Relaxed structures: Ni2SeTe

In a sheet of Ni2SeTe, every Ni atom was replaced by Mn, Cu or Pd. Each began in the structure of Ni2SeTe, and the atoms and the in-plane lattice relaxed within its symmetry.

A sheet of Mn2SeTe, spin-polarized, not the ground state, relaxed in PBEsol (VASP) (doubtful):
4
Lattice="3.7895 0 0 -1.8948 3.2818 0 0 0 16.4722" pbc="T T F"
Te 0 2.188 6.435
Mn 0 0 7.666
Mn 0 2.188 9.083
Se 0 0 10.019

A sheet of Cu2SeTe, relaxed in PBEsol (VASP):
4
Lattice="3.7237 0 0 -1.8618 3.2248 0 0 0 16.4865" pbc="T T F"
Te 0 2.15 6.333
Cu 0 0 7.72
Cu 0 2.15 9.075
Se 0 0 10.104

A sheet of Pd2SeTe, relaxed in PBEsol (VASP):
4
Lattice="4.0102 0 0 -2.0051 3.4729 0 0 0 16.6151" pbc="T T F"
Te 0 2.315 6.502
Pd 0 0 7.636
Pd 0 2.315 9.234
Se 0 0 10.128

A sheet of Pd2SeTe, held on the lattice of Ni2SeTe, relaxed in PBEsol (VASP):
4
Lattice="3.7407 0 0 -1.8704 3.2396 0 0 0 16.5209" pbc="T T F"
Te 0 2.16 6.176
Pd 0 0 7.573
Pd 0 2.16 9.233
Se 0 0 10.338
